Crystal record: Pb3SnSeTe2S (Fmm2)

This crystal was derived from Pb3SnSeTe3 (Pmm2; itself made from PbTe by substitution) by replacing 33.3% of the Te by S in an ordered pattern, then rearranging the S and Te atoms into a pattern of space group Fmm2.

VASP relaxed the cell in HSE06, with PBE PAW potentials (S, Se, Sn_d, Te_GW, Pb_d), a 450 eV cutoff, Gaussian smearing of 0.02 eV, 25% exact exchange screened at 0.2 1/Å, and energies, forces and stresses corrected to twice the k-points along each axis by r2SCAN's change. A copy was also relaxed with r2SCAN (VASP).

Computing times, on virtual CPUs of a shared Intel Xeon server
Method | k-points | One run
HSE06 (VASP) | 2×2×2 | 7 min on 16 CPUs
r2SCAN (VASP) | 4×4×4 | 5.5 min on 8 CPUs
r2SCAN50 (VASP) | 2×2×2 | 5.4 min on 16 CPUs
One run is the wall time to compute the 16-atom cell from scratch, at fixed geometry with those k-points, plus any analysis of its bands, orbitals and charges, which differs between methods. Semilocal runs correct the energies, forces and stresses of HSE06 (VASP) for a coarse k-mesh, and a single run's time leaves them out.

Spin-orbit coupling is left out of the properties listed below, though the crystal holds Pb and Te. The formation energy's elemental references include the S8 molecule. The HSE06 k-mesh is coarse, which can put its gap about 0.05 eV off.

data_Pb3SnSeTe2S
_symmetry_space_group_name_H-M 'Fmm2'
_symmetry_Int_Tables_number 42
_cell_length_a 8.824
_cell_length_b 12.542
_cell_length_c 17.983
_cell_angle_alpha 90
_cell_angle_beta 90
_cell_angle_gamma 90
loop_
_atom_site_label
_atom_site_fract_x
_atom_site_fract_y
_atom_site_fract_z
Se1 0.25 0.25 0.1152
Sn1 0 0.246 0.01
S1 0 0 0.993
Te1 0 0 0.5006
Te2 0 0 0.7415
S2 0 0 0.2422
Te3 0.25 0.25 0.3719
Pb1 0 0.2358 0.2486
Pb2 0.2673 0 0.3854
Pb3 0.2306 0 0.1301

Band gap (eV): HSE06 gives 0.63, r2SCAN gives 0.47
Formation energy (eV/atom): HSE06 gives −0.446, r2SCAN gives −0.501
Volume per atom (Å³): HSE06 gives 31.10, r2SCAN gives 31.26
Harmonic-mean electron mass (m_e): r2SCAN gives 0.150

In HSE06 the conduction edge is mainly Pb p and Sn p. r2SCAN50 typically makes a semiconductor's gap 2.2 eV too wide. The hybrid r2SCAN50 in the program VASP disagrees on the band gap, giving 2.38 eV. HLE16 in the program VASP disagrees on the band gap, giving 1.11 eV.

At 0 K, the machine-learned potential PET-OMat-S finds it unstable, with imaginary vibration at the zone centre (down to 71i cm⁻¹).